Relaxed structures from a DFT study of Cu on As's site in As2Se3 (P21/c)

They can include metastable forms and reference structures, such as a clean host or a free molecule. Learned potentials proposed many of the starting structures, and made any amorphous part.

A periodic cell (As23CuSe36, charge +3, net moment 1 μB), relaxed in r2SCAN+rVV10 with forces of up to 0.17 eV/Å left:
60
Lattice="0 9.9959 0 0.1042 0 12.0943 12.9675 0 0.0064" pbc="T T T"
As 3.815 6.835 0.077
As 8.258 6.851 0.052
Se 4.487 8.873 1.141
Se 8.991 8.831 1.201
Se 12.948 8.877 1.282
Se 1.89 1.995 1.429
Se 6.169 2.113 1.468
Se 10.386 2.249 1.466
Se 11.152 5.807 1.619
Se 2.257 5.993 1.719
Se 6.65 5.966 1.676
As 10.683 7.91 2.645
As 6.056 8.035 2.765
As 1.721 8.157 2.826
As 8.786 3.253 3.031
As 4.74 3.075 3.228
As 0.391 2.612 3.338
Se 4.256 0.902 4.139
Se 0.17 0.445 4.211
Se 8.935 1.259 4.354
Se 9.28 6.691 4.505
Se 0.456 6.921 4.517
Se 4.656 6.993 4.473
Se 10.234 4.539 4.595
Se 1.949 3.668 4.885
Se 6.346 3.863 4.875
As 7.092 1.789 5.841
As 2.683 1.622 5.86
As 1.83 8.216 6.073
As 6.071 8.223 6.05
As 10.942 8.151 6.156
Se 2.511 6.195 7.182
Se 6.816 6.247 7.196
Se 11.248 6.073 7.265
Se 4.116 2.877 7.491
Se 8.415 2.997 7.536
Se 9.032 9.105 7.497
Se 0.117 9.073 7.667
Se 4.625 9.131 7.796
Se 0.412 3.574 8.216
Cu 9.541 1.088 8.65
As 8.433 7.091 8.796
As 4.033 7.047 8.87
As 12.793 6.986 8.902
As 2.889 1.675 9.178
As 6.809 2.089 9.221
As 11.548 2.235 9.261
Se 1.919 3.816 10.046
Se 6.373 4.232 10.214
Se 10.746 4.239 10.307
Se 11.287 7.979 10.519
Se 2.583 8.121 10.526
Se 7.024 8.101 10.508
Se 8.527 1.236 10.83
Se 4.444 1.196 10.931
Se 12.716 1.112 10.993
As 4.916 3.334 11.947
As 9.139 3.356 11.866
As 0.452 3.113 12.076
As 12.776 6.821 12.099

A periodic cell (As23CuSe36, charge +3, net moment 1 μB), relaxed in r2SCAN+rVV10:
60
Lattice="0 9.9959 0 0.1042 0 12.0943 12.9675 0 0.0064" pbc="T T T"
As 3.772 6.756 0.098
As 8.089 6.777 0.077
As 12.537 6.815 0.109
Se 4.354 8.773 1.239
Se 8.775 8.777 1.197
Se 0.149 8.854 1.25
Se 6.374 1.802 1.463
Se 10.461 2.151 1.502
Se 6.541 5.866 1.744
Se 10.995 5.865 1.706
Se 1.624 1.974 1.795
Se 2.24 5.859 1.794
As 10.429 7.959 2.721
As 8.586 2.96 2.851
As 5.952 7.931 2.851
As 1.716 7.951 2.87
As 4.833 2.833 3.163
As 0.621 3.425 3.446
Se 4.351 0.75 4.267
Se 8.773 1.047 4.251
Se 9.947 4.591 4.525
Se 8.994 6.769 4.519
Se 0.293 6.883 4.575
Se 4.575 6.902 4.566
Se 6.372 3.755 4.8
Se 2.488 3.831 4.883
Se 12.244 2.092 5.344
As 7.107 1.741 5.902
As 2.883 1.71 5.955
As 1.69 8.132 6.145
Cu 11.521 4.226 6.198
As 5.98 8.134 6.152
As 10.525 8.095 6.226
Se 6.623 6.111 7.249
Se 2.322 6.138 7.281
Se 8.52 2.941 7.489
Se 0.137 2.967 7.46
Se 10.873 6.069 7.506
Se 4.233 2.867 7.633
Se 8.914 8.983 7.783
Se 12.999 9.027 7.758
Se 4.497 9.055 7.853
As 8.162 6.941 8.914
As 3.9 6.971 8.917
As 12.696 6.988 8.986
As 7.173 1.886 9.214
As 11.399 1.872 9.226
As 2.818 1.857 9.356
Se 6.546 3.991 10.23
Se 11.011 4.067 10.162
Se 2.162 3.95 10.408
Se 2.489 8.038 10.603
Se 11.201 7.982 10.599
Se 6.809 8.054 10.593
Se 8.894 1.175 10.791
Se 12.91 1.083 10.937
Se 4.401 1.086 11
As 9.366 3.298 11.799
As 0.499 3.15 12.037
As 5.086 3.165 11.974

A periodic cell (As23CuSe36, charge +2), relaxed in r2SCAN+rVV10:
60
Lattice="0 9.9959 0 0.1042 0 12.0943 12.9675 0 0.0064" pbc="T T T"
As 3.792 6.782 0.174
As 8.129 6.825 0.181
As 12.463 6.863 0.209
Se 4.442 8.825 1.232
Se 8.785 8.874 1.235
Se 0.135 8.899 1.276
Se 6.296 2.069 1.444
Se 1.927 2.066 1.459
Se 10.571 2.205 1.571
Se 2.259 5.93 1.875
Se 6.626 5.952 1.883
Se 10.964 5.98 1.917
As 1.719 8.039 2.908
As 5.999 8.043 2.903
As 10.293 8.076 2.938
As 4.853 3.04 3.194
As 0.576 3.084 3.2
As 9.156 3.156 3.33
Se 8.503 0.959 4.098
Se 4.307 0.901 4.188
Se 12.974 0.873 4.166
Cu 10.673 0.093 4.599
Se 8.922 6.946 4.626
Se 0.312 7.027 4.622
Se 4.622 6.998 4.622
Se 2.106 3.788 4.927
Se 6.393 3.819 4.9
Se 10.795 3.79 5.04
As 2.817 1.732 5.935
As 7.005 1.753 5.944
Se 11.672 1.844 6.024
As 1.742 8.239 6.208
As 6.009 8.233 6.219
As 10.29 8.208 6.203
Se 2.341 6.194 7.293
Se 6.723 6.218 7.292
Se 11.076 6.241 7.324
Se 8.433 2.99 7.497
Se 4.2 2.956 7.559
Se 4.521 9.085 7.946
Se 8.841 9.14 7.915
Se 0.231 9.166 7.893
As 3.914 6.976 8.955
As 8.26 7.041 8.972
As 12.614 7.103 8.985
As 7.096 2.001 9.248
As 2.764 1.962 9.273
As 11.062 2.06 9.509
Se 2.114 4.092 10.218
Se 6.544 4.093 10.259
Se 10.763 4.297 10.357
Se 2.52 8.022 10.666
Se 6.846 8.069 10.678
Se 11.161 8.075 10.686
Se 9.007 1.313 10.799
Se 4.318 1.199 10.954
Se 12.79 1.268 10.971
As 0.622 3.324 11.967
As 4.97 3.277 11.957
As 9.271 3.423 12.095

A periodic cell (As23CuSe36, charge +2), relaxed in r2SCAN+rVV10:
60
Lattice="0 9.9959 0 0.1042 0 12.0943 12.9675 0 0.0064" pbc="T T T"
As 3.84 6.824 0.076
As 8.182 6.815 0.064
As 12.478 6.761 0.093
Se 8.82 8.841 1.137
Se 0.164 8.808 1.156
Se 4.517 8.84 1.169
Se 1.921 1.996 1.506
Se 10.283 2.057 1.515
Se 6.371 1.987 1.605
Se 6.625 5.913 1.74
Se 2.356 5.93 1.799
Se 10.938 5.878 1.773
As 1.745 8.032 2.81
As 6.097 8.013 2.803
As 10.379 7.979 2.788
As 8.504 2.9 2.88
As 0.57 3.082 3.194
As 4.691 3.061 3.235
Se 4.278 0.909 4.247
Se 8.443 0.95 4.29
Se 12.795 1.054 4.33
Se 8.994 6.947 4.508
Se 0.368 6.976 4.519
Se 4.652 7.074 4.531
Se 2.21 3.834 4.834
Se 6.221 3.956 4.883
Se 11.565 2.433 5.823
As 2.739 1.768 5.958
As 6.76 1.895 5.955
As 10.495 8.132 6.038
As 1.713 8.247 6.129
As 6.042 8.322 6.122
Cu 9.549 1.394 6.493
Se 11.056 6.092 7.14
Se 2.45 6.229 7.193
Se 6.747 6.314 7.19
Se 8.278 3.123 7.513
Se 4.125 2.995 7.576
Se 12.978 3.086 7.686
Se 0.147 9.037 7.812
Se 4.535 9.168 7.843
Se 9.114 9.2 7.758
As 12.605 6.909 8.84
As 8.305 7.107 8.84
As 3.961 7.063 8.878
As 11.47 1.97 9.235
As 2.819 1.898 9.329
As 6.965 1.948 9.283
Se 6.443 4.119 10.221
Se 10.864 4.094 10.231
Se 2.169 4.033 10.268
Se 6.891 8.075 10.548
Se 11.2 7.962 10.552
Se 2.534 8.055 10.59
Se 8.621 1.223 10.867
Se 4.439 1.214 11.012
Se 12.922 1.155 10.983
As 9.235 3.338 11.829
As 0.627 3.222 11.982
As 5.028 3.341 11.988

A periodic cell (As23CuSe36, charge +1, net moment 1 μB), relaxed in r2SCAN+rVV10 with forces of up to 0.17 eV/Å left:
60
Lattice="0 9.9959 0 0.1042 0 12.0943 12.9675 0 0.0064" pbc="T T T"
As 3.736 6.828 0.122
As 8.126 6.828 0.129
As 12.42 6.787 0.102
Se 0.017 8.85 1.161
Se 4.419 8.87 1.156
Se 8.796 8.886 1.153
Se 1.884 2.033 1.414
Se 6.274 2.15 1.48
Se 10.588 2.112 1.537
Se 10.916 5.946 1.846
Se 2.211 5.965 1.808
Se 6.596 5.994 1.838
As 1.635 8.105 2.812
As 5.993 8.111 2.823
As 10.345 8.084 2.828
As 4.822 3.11 3.206
As 0.416 2.877 3.299
As 9.376 3.171 3.429
Se 8.509 0.946 4.14
Se 0.141 0.647 4.188
Se 4.265 0.964 4.162
Se 0.275 7.058 4.55
Se 4.599 7.092 4.546
Se 8.931 7.061 4.543
Cu 10.838 0.743 4.709
Se 2.019 3.797 4.867
Se 6.406 3.857 4.879
Se 10.98 3.154 5.184
As 2.748 1.777 5.902
As 7.029 1.813 5.96
As 1.67 8.328 6.127
As 10.301 8.317 6.127
As 6.014 8.287 6.152
Se 11.024 6.257 7.139
Se 2.395 6.289 7.173
Se 6.666 6.251 7.215
Se 4.179 2.985 7.506
Se 8.493 2.992 7.499
Se 0.127 9.156 7.82
Se 8.831 9.15 7.875
Se 4.538 9.155 7.899
Se 0.357 3.629 8.181
As 8.246 7.029 8.879
As 12.554 7.045 8.859
As 3.906 7.053 8.895
As 2.885 1.816 9.199
As 11.502 2.295 9.212
As 7.122 2.006 9.254
Se 1.878 3.953 10.003
Se 6.562 4.15 10.217
Se 10.757 4.271 10.377
Se 6.844 8.042 10.602
Se 11.113 7.998 10.579
Se 2.47 8.069 10.593
Se 12.781 1.148 10.882
Se 8.787 1.268 10.866
Se 4.38 1.27 10.962
As 5.037 3.365 11.937
As 9.241 3.317 12.022
As 0.416 3.107 12.071

A periodic cell (As23CuSe36), relaxed in r2SCAN+rVV10 with forces of up to 0.18 eV/Å left:
60
Lattice="0 9.9959 0 0.1042 0 12.0943 12.9675 0 0.0064" pbc="T T T"
As 3.821 6.74 0.128
As 8.12 6.687 0.134
As 12.422 6.793 0.122
Se 4.509 8.778 1.169
Se 8.729 8.762 1.155
Se 0.13 8.853 1.154
Se 6.225 1.919 1.48
Se 1.874 1.987 1.488
Se 10.432 2.02 1.474
Se 6.599 5.833 1.845
Se 2.278 5.936 1.849
Se 10.934 5.924 1.851
As 10.3 8.019 2.84
As 1.706 8.073 2.819
As 6.043 7.951 2.858
As 0.529 3.178 3.057
As 4.783 2.951 3.154
As 9.085 2.9 3.265
Se 8.323 0.766 4.134
Se 4.132 0.845 4.171
Se 12.296 1.385 4.264
Se 0.281 7.111 4.543
Se 8.959 6.93 4.563
Se 4.599 6.97 4.564
Se 2.074 3.827 4.825
Se 6.267 3.721 4.891
Se 10.86 3.182 4.961
As 6.929 1.642 5.905
As 2.73 1.755 5.948
Cu 0.328 2.348 6.126
As 6.039 8.153 6.168
As 1.683 8.301 6.172
As 10.288 8.257 6.154
Se 11.042 6.192 7.13
Se 6.687 6.098 7.216
Se 2.318 6.229 7.195
Se 8.416 2.796 7.477
Se 4.089 2.995 7.556
Se 4.554 9.036 7.892
Se 8.784 9.016 7.908
Se 0.138 9.124 7.859
Se 12.922 3.542 7.997
As 3.91 6.934 8.877
As 8.258 6.875 8.89
As 12.556 6.977 8.869
As 6.997 1.875 9.226
As 11.398 2.189 9.184
As 2.631 2.053 9.297
Se 6.412 4.003 10.213
Se 10.63 4.166 10.343
Se 2.311 4.146 10.448
Se 6.83 7.881 10.599
Se 2.532 7.956 10.609
Se 11.135 8.002 10.594
Se 4.217 1.128 10.911
Se 8.602 1.144 10.884
Se 12.863 1.256 10.922
As 4.919 3.16 11.961
As 9.109 3.22 11.959
As 0.609 3.264 11.967

A periodic cell (As23CuSe36), relaxed in r2SCAN+rVV10 with forces of up to 0.14 eV/Å left:
60
Lattice="0 9.9959 0 0.1042 0 12.0943 12.9675 0 0.0064" pbc="T T T"
As 8.167 6.714 0.136
As 3.82 6.784 0.12
As 12.484 6.821 0.074
Se 8.812 8.748 1.225
Se 4.528 8.813 1.181
Se 0.071 8.874 1.179
Se 6.228 1.941 1.529
Se 1.9 2.016 1.471
Se 10.557 2.061 1.547
Se 6.615 5.868 1.824
Se 11.009 5.863 1.761
Se 2.263 5.99 1.817
As 10.434 7.928 2.827
As 1.688 8.11 2.823
As 6.046 7.967 2.866
As 0.471 3.027 3.17
As 4.818 2.972 3.23
As 9.16 3.028 3.289
Se 4.164 0.874 4.23
Se 12.61 1.018 4.187
Se 8.662 0.903 4.31
Se 9.07 6.774 4.561
Se 4.609 6.97 4.564
Se 0.333 7.058 4.553
Se 2.058 3.821 4.845
Se 6.37 3.735 4.916
Se 10.611 3.959 4.973
As 2.68 1.79 5.934
Cu 12.07 2.382 5.922
As 7.07 1.684 5.953
As 6.056 8.145 6.165
As 10.389 8.117 6.153
As 1.696 8.304 6.164
Se 6.663 6.095 7.244
Se 2.348 6.245 7.212
Se 11.152 6.095 7.251
Se 4.124 2.979 7.526
Se 8.462 2.883 7.575
Se 12.789 3.398 7.811
Se 8.863 8.963 7.846
Se 0.135 9.168 7.827
Se 4.585 9.089 7.869
As 8.266 6.867 8.886
As 3.929 7 8.883
As 12.655 7.044 8.902
As 7.045 1.894 9.289
As 2.734 2.002 9.274
As 11.326 2.137 9.25
Se 6.469 4.017 10.283
Se 2.256 4.121 10.323
Se 10.65 4.153 10.378
Se 6.889 7.924 10.602
Se 2.557 8.047 10.605
Se 11.162 8.02 10.573
Se 4.288 1.151 10.93
Se 12.909 1.28 10.899
Se 8.625 1.136 10.969
As 4.951 3.185 12.007
As 9.174 3.201 12.048
As 0.651 3.289 11.967

A periodic cell (As23CuSe36, net moment 2 μB), relaxed in r2SCAN+rVV10 with forces of up to 0.10 eV/Å left:
60
Lattice="0 9.9959 0 0.1042 0 12.0943 12.9675 0 0.0064" pbc="T T T"
As 3.779 6.77 0.14
As 12.446 6.802 0.134
As 8.123 6.715 0.158
Se 4.463 8.814 1.181
Se 8.777 8.772 1.195
Se 0.056 8.866 1.206
Se 2.03 2.013 1.428
Se 6.236 1.971 1.487
Se 10.556 1.992 1.565
Se 10.953 5.89 1.841
Se 2.242 5.96 1.848
Se 6.586 5.89 1.865
As 6.015 8.014 2.862
As 10.345 7.99 2.863
As 1.653 8.079 2.855
As 0.555 2.932 3.151
As 4.846 3.003 3.215
As 9.097 2.985 3.257
Se 4.242 0.888 4.216
Se 12.849 0.888 4.209
Se 8.605 0.862 4.291
Se 0.283 7.019 4.574
Se 4.603 7.008 4.58
Se 8.919 6.99 4.589
Se 2.085 3.801 4.829
Se 10.639 3.945 4.833
Se 6.409 3.765 4.898
Cu 12.033 2.361 5.779
As 7.059 1.703 5.95
As 2.752 1.784 5.924
As 6.027 8.197 6.191
As 10.354 8.162 6.189
As 1.659 8.264 6.18
Se 6.65 6.138 7.247
Se 11.043 6.091 7.245
Se 2.341 6.21 7.217
Se 8.525 2.894 7.517
Se 4.167 3.017 7.511
Se 12.83 3.248 7.74
Se 8.849 9.002 7.913
Se 0.13 9.087 7.884
Se 4.527 9.081 7.898
As 8.231 6.891 8.915
As 3.908 6.973 8.9
As 12.591 6.957 8.913
As 2.743 2.042 9.23
As 7.098 1.958 9.268
As 11.384 2.111 9.267
Se 2.255 4.149 10.297
Se 6.522 4.069 10.279
Se 10.738 4.145 10.39
Se 6.841 7.929 10.632
Se 2.509 8.008 10.616
Se 11.147 7.986 10.603
Se 4.311 1.196 10.883
Se 8.679 1.169 10.928
Se 12.963 1.272 10.926
As 4.965 3.224 11.98
As 0.713 3.288 11.985
As 9.239 3.208 12.059

A periodic cell (As23CuSe36, charge -2), relaxed in r2SCAN+rVV10:
60
Lattice="0 9.9959 0 0.1042 0 12.0943 12.9675 0 0.0064" pbc="T T T"
As 3.717 6.732 0.174
As 8.094 6.669 0.182
As 12.379 6.717 0.16
Se 0.013 8.803 1.182
Se 4.425 8.794 1.169
Se 8.734 8.753 1.175
Se 10.581 1.929 1.49
Se 1.992 1.988 1.456
Se 6.217 1.95 1.472
Se 2.197 5.942 1.888
Se 6.549 5.862 1.891
Se 10.908 5.868 1.909
As 5.976 8.008 2.852
As 10.294 8.007 2.877
As 1.598 8.113 2.868
As 0.441 2.782 3.232
As 4.819 2.971 3.205
As 9.149 2.972 3.226
Se 8.524 0.803 4.207
Se 4.219 0.863 4.211
Se 0.036 0.685 4.265
Se 0.258 7.016 4.59
Se 4.564 7.011 4.584
Se 8.861 7.044 4.595
Se 2.059 3.769 4.801
Se 6.392 3.749 4.874
Se 10.539 3.82 4.874
Cu 11.991 2.233 5.72
As 7.068 1.681 5.905
As 2.658 1.752 5.894
As 5.995 8.195 6.198
As 10.295 8.216 6.19
As 1.628 8.27 6.195
Se 6.618 6.125 7.242
Se 10.997 6.134 7.203
Se 2.308 6.192 7.214
Se 8.54 2.853 7.489
Se 4.109 2.981 7.5
Se 12.964 3.113 7.676
Se 8.79 8.986 7.946
Se 0.092 9.055 7.907
Se 4.5 9.051 7.926
As 3.851 6.943 8.912
As 8.208 6.855 8.919
As 12.525 6.908 8.911
As 7.083 1.925 9.228
As 2.658 2.041 9.214
As 11.511 2.023 9.161
Se 6.511 4.033 10.246
Se 2.242 4.132 10.341
Se 10.785 4.056 10.297
Se 6.808 7.872 10.644
Se 11.101 7.935 10.62
Se 2.456 7.969 10.635
Se 8.637 1.129 10.905
Se 4.291 1.167 10.862
Se 13.011 1.203 10.922
As 4.939 3.175 11.944
As 0.685 3.224 12.003
As 9.3 3.157 11.993

A periodic cell (As23CuSe36, charge +1, net moment 1 μB), relaxed in r2SCAN+rVV10 with forces of up to 0.10 eV/Å left:
60
Lattice="0 9.9959 0 0.1042 0 12.0943 12.9675 0 0.0064" pbc="T T T"
As 3.848 6.784 0.093
As 8.179 6.797 0.091
As 12.496 6.756 0.103
Se 0.167 8.823 1.144
Se 4.522 8.834 1.131
Se 8.851 8.834 1.139
Se 1.878 2.012 1.475
Se 10.494 2.048 1.506
Se 6.241 2.07 1.484
Se 2.355 5.946 1.825
Se 6.656 5.933 1.798
Se 10.959 5.907 1.802
As 10.389 8.013 2.819
As 1.749 8.061 2.81
As 6.086 8.052 2.806
As 0.528 3.084 3.17
As 4.811 3.077 3.172
As 9.207 3.014 3.262
Se 8.521 0.905 4.238
Se 4.28 0.957 4.206
Se 12.688 1.071 4.301
Se 0.362 7.019 4.52
Se 8.985 6.984 4.524
Se 4.659 7.086 4.535
Se 2.098 3.841 4.844
Se 6.365 3.907 4.833
Se 11.518 2.523 5.771
As 2.728 1.781 5.9
As 6.875 1.85 5.921
As 1.73 8.242 6.147
As 10.462 8.176 6.074
As 6.044 8.314 6.141
Cu 9.472 1.479 6.404
Se 11.045 6.103 7.116
Se 2.439 6.196 7.177
Se 6.755 6.291 7.19
Se 4.115 2.989 7.521
Se 8.279 3.151 7.585
Se 12.893 3.104 7.682
Se 0.177 9.025 7.846
Se 9.044 9.183 7.797
Se 4.531 9.126 7.869
As 12.602 6.885 8.828
As 3.963 7 8.87
As 8.308 7.075 8.856
As 2.738 1.907 9.237
As 11.379 1.993 9.23
As 6.949 1.951 9.316
Se 2.105 4.024 10.22
Se 6.409 4.097 10.264
Se 10.765 4.095 10.261
Se 11.21 7.933 10.554
Se 2.531 7.982 10.582
Se 6.888 8.037 10.565
Se 12.881 1.15 10.922
Se 4.317 1.179 10.916
Se 8.591 1.198 10.914
As 0.57 3.213 11.94
As 4.911 3.243 11.981
As 9.229 3.268 11.961

A periodic cell (As47CuSe72, charge -2), relaxed in r2SCAN+rVV10:
120
Lattice="0.1042 9.9959 12.0943 -0.1042 9.9959 -12.0943 -12.9675 9.9959 -0.0064" pbc="T T T"
Se -2.492 11.955 -10.629
Se -6.457 15.909 -10.233
As -11.419 18.082 -9.25
As -3.89 13.007 -8.862
Se -0.095 10.675 -7.855
Se -4.5 10.838 -7.887
Se -12.779 17 -7.528
Se -8.454 17.032 -7.527
Se -6.657 13.756 -7.225
Se -2.471 13.856 -7.241
Cu -0.992 12.279 -6.38
As -5.956 11.701 -6.188
As -10.418 21.754 -6.194
As -2.725 8.272 -5.932
As -11.412 18.282 -5.94
As -7.052 18.251 -5.921
Se -2.074 6.213 -4.876
Se -2.055 16.136 -4.922
Se -10.743 16.216 -4.889
Se -6.393 16.186 -4.896
Se -4.525 12.934 -4.615
Se -8.922 12.982 -4.595
Se -8.997 22.998 -4.591
Se -0.088 13.162 -4.404
Se -4.257 9.078 -4.203
Se -12.935 19.115 -4.227
Se -8.564 19.091 -4.199
Se -4.213 19.064 -4.191
As -4.823 6.955 -3.206
As -0.506 6.998 -3.202
As -4.815 16.939 -3.219
As -0.501 16.91 -3.234
As -9.165 16.968 -3.219
As -10.328 11.972 -2.87
As -5.972 11.978 -2.893
As -1.57 12.065 -2.948
As -10.453 22.053 -2.869
As -6.062 21.978 -2.841
Se -10.924 14.082 -1.874
Se -6.585 14.079 -1.868
Se -2.313 4.076 -1.833
Se -2.274 14.106 -1.808
Se -10.863 24.141 -1.733
Se -6.233 7.958 -1.478
Se -1.925 7.998 -1.48
Se -6.214 17.949 -1.489
Se -1.903 17.947 -1.509
Se -10.555 17.972 -1.482
Se -0.111 1.191 -1.214
Se -8.745 11.177 -1.225
Se -4.431 11.191 -1.202
Se -0.107 11.216 -1.153
Se -8.818 21.185 -1.217
Se -4.482 21.168 -1.19
As -8.113 13.219 -0.156
As -3.794 3.192 -0.088
As -12.416 13.218 -0.127
As -3.793 13.235 -0.136
As -12.43 23.235 -0.089
As -8.164 23.192 -0.119
As -4.84 6.736 0.133
As -0.544 6.755 0.122
As -9.158 16.737 0.115
As -4.814 16.727 0.118
As -0.511 16.726 0.107
As -9.187 26.739 0.131
Se -8.528 8.807 1.162
Se -4.182 8.8 1.154
Se -12.807 18.801 1.151
Se -8.483 18.792 1.15
Se -4.175 18.786 1.164
Se -12.896 28.794 1.159
Se -11.002 11.999 1.4
Se -6.738 11.993 1.464
Se -2.41 11.995 1.482
Se -11.04 21.981 1.513
Se -6.749 21.959 1.476
Se -10.667 15.89 1.831
Se -6.34 15.886 1.831
Se -2.031 15.886 1.833
Se -10.707 25.928 1.85
Se -2.005 5.909 1.868
As -6.951 8.042 2.833
As -2.621 8.039 2.842
As -11.254 18.01 2.827
As -6.915 18.011 2.826
As -2.595 18.014 2.838
As -12.559 12.772 3.216
As -8.17 12.995 3.191
As -3.822 13.015 3.189
As -12.451 23.005 3.21
As -8.121 22.99 3.201
Se -8.725 10.891 4.218
Se -4.415 10.908 4.204
Se -0.088 10.899 4.22
Se -8.742 20.879 4.202
Se -4.067 7.103 4.561
Se -12.662 17.005 4.551
Se -8.328 17.005 4.554
Se -4.003 16.997 4.568
Se -10.921 13.758 4.774
Se -6.585 13.804 4.85
Se -2.26 13.8 4.87
Se -10.895 23.794 4.885
As -5.941 11.765 5.917
As -1.606 11.754 5.929
As -10.229 21.744 5.925
As -2.614 8.227 6.166
As -11.27 18.232 6.155
As -6.932 18.227 6.164
Se -10.608 16.172 7.188
Se -6.293 16.172 7.217
Se -4.543 12.986 7.524
Se -0.208 12.984 7.521
Se -12.78 19.053 7.882
Se -8.45 19.069 7.884
As -9.056 16.952 8.877
As -1.607 11.969 9.252
Se -6.524 14.086 10.275
Se -10.461 17.973 10.601

A periodic cell (As47CuSe72), relaxed in r2SCAN+rVV10:
120
Lattice="0.1042 9.9959 12.0943 -0.1042 9.9959 -12.0943 -12.9675 9.9959 -0.0064" pbc="T T T"
Se -2.497 12.044 -10.591
Se -6.426 15.861 -10.252
As -11.354 18.055 -9.247
As -3.839 13.024 -8.808
Se -0.421 10.99 -7.97
Se -4.472 10.906 -7.85
Se -8.439 16.983 -7.523
Se -12.763 17.051 -7.524
Se -6.688 13.776 -7.204
Se -2.354 13.839 -7.121
As -6.008 11.723 -6.163
Cu -0.893 12.301 -6.173
As -10.369 21.761 -6.166
As -2.703 8.306 -5.909
As -7.023 18.194 -5.926
As -11.365 18.281 -5.925
Se -2.037 6.241 -4.889
Se -6.392 16.144 -4.865
Se -10.721 16.219 -4.885
Se -1.98 16.084 -4.846
Se -4.622 12.943 -4.551
Se -8.939 12.971 -4.584
Se -8.972 22.982 -4.562
Se -0.268 13.35 -4.275
Se -4.233 9.101 -4.179
Se -4.179 19.001 -4.236
Se -12.866 19.143 -4.21
Se -8.518 19.078 -4.212
As -4.794 6.968 -3.201
As -0.475 7.021 -3.212
As -4.805 16.911 -3.204
As -0.433 16.942 -3.177
As -9.137 16.969 -3.214
As -10.349 11.963 -2.861
As -6.047 11.957 -2.833
As -1.773 12.131 -2.832
As -6.04 21.947 -2.821
As -10.378 22.004 -2.817
Se -10.927 14.086 -1.877
Se -2.306 4.095 -1.836
Se -6.622 14.071 -1.823
Se -10.881 24.113 -1.755
Se -2.424 14.16 -1.709
Se -6.203 7.959 -1.465
Se -1.895 8.003 -1.482
Se -10.523 17.995 -1.483
Se -6.189 17.958 -1.486
Se -1.879 17.969 -1.487
Se -0.137 1.201 -1.177
Se -8.792 11.177 -1.178
Se -4.474 11.171 -1.156
Se -0.198 11.254 -1.181
Se -8.803 21.175 -1.167
Se -4.456 21.179 -1.157
As -3.816 3.244 -0.109
As -12.427 13.246 -0.148
As -8.146 13.222 -0.113
As -8.133 23.215 -0.103
As -12.465 23.259 -0.096
As -3.907 13.212 -0.039
As -4.808 6.724 0.128
As -0.474 6.765 0.086
As -9.128 16.759 0.115
As -4.797 16.75 0.138
As -0.5 16.76 0.145
As -9.137 26.737 0.139
Se -8.447 8.792 1.181
Se -4.145 8.76 1.206
Se -12.822 18.809 1.162
Se -8.467 18.804 1.169
Se -4.167 18.811 1.178
Se -12.819 28.82 1.172
Se -11.022 12.004 1.431
Se -6.768 11.975 1.494
Se -2.447 11.992 1.514
Se -11.092 21.997 1.492
Se -6.714 21.997 1.491
Se -1.956 5.861 1.796
Se -10.648 15.915 1.828
Se -6.318 15.901 1.852
Se -2.01 15.921 1.87
Se -10.658 25.925 1.863
As -2.542 7.948 2.831
As -11.232 18.032 2.825
As -6.906 18.018 2.848
As -6.902 7.975 2.857
As -2.587 18.047 2.851
As -12.454 13.015 3.128
As -8.162 13.006 3.217
As -3.855 12.977 3.242
As -12.49 23.007 3.222
As -8.133 22.999 3.207
Se -8.759 10.892 4.222
Se -4.433 10.86 4.243
Se -0.1 10.891 4.223
Se -8.746 20.883 4.192
Se -3.926 6.867 4.565
Se -12.618 17.001 4.557
Se -8.317 17.007 4.572
Se -3.989 17.057 4.588
Se -10.898 13.796 4.838
Se -6.591 13.774 4.895
Se -2.284 13.777 4.904
Se -10.905 23.789 4.877
As -1.61 11.731 5.947
As -10.241 21.739 5.92
As -5.946 11.723 5.951
As -2.561 8.133 6.157
As -11.242 18.239 6.168
As -6.923 18.238 6.175
Se -10.585 16.189 7.22
Se -6.266 16.187 7.224
Se -4.54 12.954 7.54
Se -0.21 12.974 7.53
Se -12.775 19.062 7.882
Se -8.433 19.083 7.9
As -9.016 16.968 8.899
As -1.615 11.975 9.261
Se -6.532 14.069 10.258
Se -10.418 17.981 10.629
